VMnC (I-4m2)

VMnC was modelled from NbMnC (I-4m2; itself made from Mo2N by substitution) by replacing Nb by V.

How was it computed?
PBEsol: plane-wave DFT (GPAW), gave the structure
PET-OMat-S: machine-learned potential, relaxed for itself

Computing times, on virtual CPUs of a shared server
Method | k-points | One run
PBEsol (GPAW) | 13×13×13 | 1.8 min on 6 CPUs
PET-OMat-S | n/a | under 1 s on 1 CPU
One run is the wall time to compute the 6-atom cell from scratch, at fixed geometry with those k-points, plus any analysis of its bands, orbitals and charges, which differs between methods.

The density of states is a broadened average over interpolated bands, and can be 20% or more from the value at the Fermi level itself. The properties listed below are for a state with no moment on Mn. The formation energy's elemental references include diamond-cubic C and antiferromagnetic fcc Mn.

Where are the atoms?
The crystal is tetragonal (I-4m2). Its primitive cell in extended XYZ format, in Å:
6
Lattice="-1.9671 1.9671 3.8636 1.9671 -1.9671 3.8636 1.9671 1.9671 -3.8636" pbc="T T T"
C 1.967 0 1.932
C 0 0 3.864
Mn 1.967 0 0.055
Mn 1.967 0 3.808
V 0 0 1.914
V 0 0 5.813

What does the calculation predict?
Method | Formation energy (eV/atom) | Volume per atom (Å³) | Bulk modulus (GPa) | Density of states at E_F (states/eV per atom)
PBEsol | −0.192 | 9.97 | n/a | 0.83
PET-OMat-S | −0.209 | 10.46 | 125 | n/a

It has no band gap in PBEsol, and the states at the Fermi level are mainly Mn d and V d.

What is known of its stability?
At 0 K, PET-OMat-S finds a vibration that is very soft or unstable.